Relaxed structures: Ca2PdAu

One point defect at a time was put into Ca2PdAu: Au vacancy; H interstitial. The perfect cell has 32 atoms. Its lattice was held, and the atoms relaxed.

Ca2PdAu (P4/mmm), relaxed in r2SCAN:
{"group": "P4/mmm", "cell": {"a": 3.543, "c": 7.151}, "sites": [["Au", "1d", 0.5, 0.5, 0.5], ["Ca", "2g", 0, 0, 0.2427], ["Pd", "1c", 0.5, 0.5, 0]]}

Ca2PdAu (P4/mmm), relaxed in PBEsol:
{"group": "P4/mmm", "cell": {"a": 3.504, "c": 7.088}, "sites": [["Au", "1d", 0.5, 0.5, 0.5], ["Ca", "2g", 0, 0, 0.2424], ["Pd", "1c", 0.5, 0.5, 0]]}

A neutral Au vacancy in Ca2PdAu (P4/mmm), 32-atom cell, relaxed in r2SCAN:
{"group": "I4/mmm", "cell": {"a": 10.022, "c": 14.302}, "sites": [["Au", "2b", 0, 0, 0.5], ["Au", "4c", 0, 0.5, 0], ["Au", "8h", 0.2496, 0.2496, 0], ["Ca", "16n", 0, 0.2501, 0.1291], ["Ca", "16n", 0, 0.2502, 0.3712], ["Pd", "4d", 0, 0.5, 0.25], ["Pd", "4e", 0, 0, 0.2515], ["Pd", "8f", 0.25, 0.25, 0.25]]}

A neutral Au vacancy in Ca2PdAu (P4/mmm), 32-atom cell, relaxed in PBEsol:
{"group": "I4/mmm", "cell": {"a": 9.91, "c": 14.177}, "sites": [["Au", "2b", 0, 0, 0.5], ["Au", "4c", 0, 0.5, 0], ["Au", "8h", 0.2492, 0.2492, 0.5], ["Ca", "16n", 0, 0.25, 0.1291], ["Ca", "16n", 0, 0.2503, 0.371], ["Pd", "4d", 0, 0.5, 0.25], ["Pd", "4e", 0, 0, 0.252], ["Pd", "8f", 0.25, 0.25, 0.25]]}

A neutral H interstitial in Ca2PdAu (P4/mmm), 32-atom cell, relaxed in r2SCAN:
{"group": "Fmmm", "cell": {"a": 14.174, "b": 14.174, "c": 14.302}, "sites": [["Au", "16k", 0.25, 0.1218, 0.25], ["Au", "16m", 0, 0.1241, 0.2505], ["Ca", "16n", 0.1237, 0, 0.1202], ["Ca", "16n", 0.1252, 0, 0.3791], ["Ca", "32p", 0.126, 0.2494, 0.1228], ["H", "4b", 0, 0, 0.5], ["Pd", "8h", 0, 0.1308, 0.5], ["Pd", "8h", 0, 0.1318, 0], ["Pd", "16o", 0.2498, 0.1256, 0]]}

A neutral H interstitial in Ca2PdAu (P4/mmm), 32-atom cell, relaxed in PBEsol:
{"group": "Fmmm", "cell": {"a": 14.014, "b": 14.014, "c": 14.177}, "sites": [["Au", "16k", 0.25, 0.1211, 0.25], ["Au", "16m", 0, 0.124, 0.2505], ["Ca", "16n", 0.1237, 0, 0.12], ["Ca", "16n", 0.1252, 0, 0.3792], ["Ca", "32p", 0.1262, 0.2495, 0.1229], ["H", "4b", 0, 0, 0.5], ["Pd", "8h", 0, 0.1315, 0.5], ["Pd", "8h", 0, 0.1321, 0], ["Pd", "16o", 0.2497, 0.1258, 0]]}
